Relaxed structures from a DFT study of Se on S's site in MoS2 (P63/mmc)

They can include metastable forms and reference structures, such as a clean host or a free molecule. Learned potentials proposed many of the starting structures, and made any amorphous part.

A periodic cell (Mo18S35Se), relaxed in r2SCAN+rVV10:
54
Lattice="9.5196 0 0 4.7598 8.2442 0 0 0 12.4361" pbc="T T T"
S 1.589 0.915 1.553
S 4.762 0.915 1.553
S 7.936 0.915 1.554
S 3.176 3.663 1.553
S 6.349 3.663 1.553
S 9.523 3.662 1.554
S 4.761 6.41 1.553
S 7.937 6.41 1.553
S 11.108 6.41 1.553
Mo 3.172 1.826 3.106
Mo 6.344 1.827 3.106
Mo 9.518 1.825 3.108
Mo 4.758 4.574 3.107
Mo 7.931 4.574 3.106
Mo 11.105 4.574 3.107
Mo 6.344 7.321 3.105
Mo 9.518 7.322 3.107
Mo 12.691 7.321 3.106
S 1.592 0.911 4.657
S 4.763 0.914 4.659
S 7.933 0.912 4.658
S 3.177 3.662 4.66
S 6.349 3.662 4.66
S 9.522 3.664 4.658
S 4.763 6.41 4.659
S 7.935 6.41 4.659
S 11.109 6.41 4.66
Se 9.52 1.829 7.611
S 3.183 1.827 7.779
S 6.335 1.828 7.779
S 4.759 4.576 7.78
S 7.924 4.588 7.78
S 11.11 4.586 7.778
S 6.353 7.313 7.78
S 9.518 7.325 7.785
S 12.687 7.315 7.779
Mo 1.608 0.906 9.326
Mo 4.764 0.917 9.337
Mo 7.923 0.907 9.325
Mo 3.176 3.664 9.332
Mo 6.349 3.664 9.332
Mo 9.523 3.685 9.325
Mo 4.764 6.411 9.332
Mo 7.937 6.413 9.34
Mo 11.111 6.413 9.337
S 9.52 1.829 10.85
S 3.172 1.829 10.887
S 6.348 1.828 10.887
S 4.757 4.575 10.885
S 7.931 4.574 10.887
S 11.106 4.575 10.887
S 6.343 7.323 10.888
S 9.521 7.324 10.892
S 12.694 7.325 10.887

A periodic cell (Mo38S75Se), relaxed in r2SCAN+rVV10:
114
Lattice="-11.1062 -8.2442 0 1.5866 -13.7404 0 -3.1732 -5.4962 12.4361" pbc="T T T"
S -6.346 -18.321 1.55
S -7.933 -15.573 1.55
S -7.934 -21.07 1.551
S -9.521 -18.322 1.55
S -4.761 -15.574 1.55
S -1.589 -15.575 1.551
S -9.521 -12.826 1.551
S -6.348 -12.826 1.551
S -3.176 -12.826 1.551
S -0.002 -12.826 1.551
S -11.107 -10.079 1.55
S -7.933 -10.079 1.551
S -4.761 -10.078 1.552
S -1.589 -10.077 1.55
S -6.346 -7.33 1.551
S -3.174 -7.33 1.552
S -0.001 -7.329 1.551
S -4.761 -4.582 1.552
S -1.588 -4.582 1.552
Mo -9.52 -20.153 3.107
Mo -6.344 -20.151 3.106
Mo -7.931 -17.403 3.105
Mo -4.759 -17.404 3.108
Mo -9.519 -14.657 3.107
Mo -6.346 -14.656 3.107
Mo -3.174 -14.656 3.107
Mo 0 -14.659 3.106
Mo -11.106 -11.909 3.108
Mo -7.933 -11.909 3.108
Mo -4.761 -11.908 3.108
Mo -1.589 -11.908 3.106
Mo -9.519 -9.162 3.106
Mo -6.346 -9.16 3.108
Mo -3.174 -9.16 3.108
Mo -0.002 -9.159 3.106
Mo -4.76 -6.412 3.109
Mo -1.587 -6.412 3.108
Mo -3.173 -3.664 3.108
S -7.931 -21.072 4.659
S -9.521 -18.318 4.659
S -6.347 -18.322 4.663
S -3.174 -18.322 4.665
S -11.107 -15.574 4.664
S -7.933 -15.574 4.663
S -4.761 -15.574 4.665
S -1.588 -15.574 4.664
S -9.521 -12.827 4.664
S -6.348 -12.826 4.664
S -3.175 -12.826 4.664
S -0.005 -12.828 4.659
S -11.107 -10.078 4.664
S -7.934 -10.079 4.664
S -4.761 -10.078 4.665
S -1.588 -10.078 4.663
S -6.347 -7.33 4.664
S -3.174 -7.33 4.665
S -1.588 -4.582 4.665
Se -9.519 -20.151 7.615
S -11.114 -22.913 7.777
S -6.331 -20.152 7.776
S -11.114 -17.39 7.777
S -7.925 -17.39 7.776
S -4.757 -17.402 7.778
S -1.588 -17.406 7.779
S -12.694 -14.653 7.779
S -9.519 -14.653 7.78
S -6.345 -14.653 7.78
S -3.175 -14.656 7.78
S -11.106 -11.91 7.779
S -7.932 -11.91 7.78
S -4.763 -11.907 7.78
S -1.602 -11.907 7.777
S -9.512 -9.173 7.777
S -6.345 -9.161 7.78
S -3.175 -9.158 7.779
S -4.757 -6.411 7.779
Mo -9.521 -23.82 9.333
Mo -11.128 -21.08 9.326
Mo -7.916 -21.079 9.325
Mo -12.696 -18.319 9.333
Mo -9.521 -18.3 9.325
Mo -6.345 -18.32 9.332
Mo -3.174 -18.322 9.336
Mo -11.109 -15.569 9.337
Mo -7.932 -15.569 9.337
Mo -4.761 -15.573 9.336
Mo -1.591 -15.577 9.337
Mo -12.695 -12.825 9.336
Mo -9.521 -12.825 9.336
Mo -6.348 -12.825 9.337
Mo -3.18 -12.825 9.337
Mo -7.932 -10.081 9.337
Mo -4.761 -10.076 9.336
Mo -6.342 -7.329 9.336
Mo -3.174 -7.328 9.336
S -11.107 -22.902 10.89
S -7.932 -22.901 10.89
S -12.696 -20.151 10.89
S -9.52 -20.152 10.853
S -6.344 -20.152 10.889
S -11.107 -17.402 10.89
S -7.932 -17.402 10.889
S -4.76 -17.404 10.891
S -1.588 -17.405 10.893
S -12.694 -14.654 10.893
S -9.519 -14.654 10.893
S -6.345 -14.655 10.894
S -3.175 -14.656 10.893
S -11.107 -11.907 10.892
S -7.933 -11.909 10.894
S -4.762 -11.906 10.894
S -6.345 -9.16 10.893
S -3.172 -9.159 10.892
S -4.758 -6.411 10.893

A periodic cell (Mo18S35Se), relaxed in HSE06:
54
Lattice="9.5196 0 0 4.7598 8.2442 0 0 0 12.4361" pbc="T T T"
S 1.587 0.913 1.572
S 4.761 0.913 1.572
S 7.934 0.914 1.573
S 3.174 3.662 1.573
S 6.348 3.662 1.572
S 9.521 3.661 1.573
S 4.76 6.409 1.572
S 7.935 6.409 1.572
S 11.107 6.409 1.572
Mo 3.171 1.826 3.106
Mo 6.343 1.826 3.106
Mo 9.517 1.825 3.108
Mo 4.758 4.574 3.107
Mo 7.931 4.574 3.106
Mo 11.105 4.574 3.107
Mo 6.344 7.321 3.105
Mo 9.518 7.322 3.107
Mo 12.691 7.321 3.106
S 1.59 0.91 4.638
S 4.761 0.913 4.641
S 7.932 0.911 4.639
S 3.175 3.661 4.641
S 6.347 3.661 4.641
S 9.521 3.663 4.639
S 4.762 6.409 4.64
S 7.934 6.409 4.64
S 11.108 6.409 4.641
Se 9.522 1.83 7.63
S 3.184 1.828 7.798
S 6.337 1.829 7.798
S 4.76 4.577 7.799
S 7.926 4.59 7.799
S 11.112 4.588 7.797
S 6.355 7.314 7.799
S 9.52 7.326 7.804
S 12.688 7.316 7.798
Mo 1.608 0.906 9.326
Mo 4.764 0.917 9.337
Mo 7.923 0.907 9.325
Mo 3.176 3.665 9.332
Mo 6.349 3.664 9.332
Mo 9.523 3.685 9.325
Mo 4.764 6.412 9.332
Mo 7.937 6.413 9.34
Mo 11.111 6.413 9.337
S 9.521 1.83 10.831
S 3.174 1.83 10.868
S 6.349 1.83 10.868
S 4.759 4.576 10.866
S 7.933 4.575 10.868
S 11.107 4.577 10.868
S 6.345 7.324 10.869
S 9.522 7.325 10.873
S 12.695 7.326 10.868

A periodic cell (Mo18S35Se), relaxed in DD-RSH-CAM:
54
Lattice="9.5196 0 0 4.7598 8.2442 0 0 0 12.4361" pbc="T T T"
S 1.588 0.914 1.573
S 4.761 0.914 1.572
S 7.935 0.914 1.573
S 3.175 3.662 1.573
S 6.348 3.662 1.573
S 9.521 3.661 1.574
S 4.76 6.409 1.572
S 7.935 6.409 1.572
S 11.107 6.409 1.573
Mo 3.171 1.826 3.106
Mo 6.343 1.826 3.106
Mo 9.517 1.825 3.108
Mo 4.758 4.574 3.107
Mo 7.93 4.574 3.106
Mo 11.105 4.574 3.107
Mo 6.344 7.321 3.105
Mo 9.517 7.322 3.107
Mo 12.691 7.321 3.106
S 1.591 0.91 4.638
S 4.761 0.913 4.64
S 7.932 0.911 4.638
S 3.176 3.661 4.641
S 6.348 3.662 4.64
S 9.521 3.663 4.639
S 4.762 6.409 4.64
S 7.934 6.409 4.64
S 11.108 6.409 4.641
Se 9.522 1.83 7.631
S 3.184 1.828 7.798
S 6.337 1.829 7.799
S 4.76 4.577 7.799
S 7.926 4.589 7.8
S 11.111 4.587 7.797
S 6.354 7.313 7.8
S 9.52 7.325 7.805
S 12.688 7.316 7.798
Mo 1.608 0.906 9.326
Mo 4.765 0.917 9.337
Mo 7.923 0.907 9.325
Mo 3.176 3.665 9.332
Mo 6.35 3.664 9.332
Mo 9.523 3.685 9.325
Mo 4.764 6.412 9.332
Mo 7.937 6.413 9.34
Mo 11.112 6.413 9.337
S 9.521 1.83 10.831
S 3.174 1.83 10.868
S 6.349 1.83 10.867
S 4.759 4.576 10.866
S 7.932 4.575 10.868
S 11.107 4.576 10.867
S 6.345 7.324 10.868
S 9.522 7.325 10.872
S 12.695 7.325 10.868
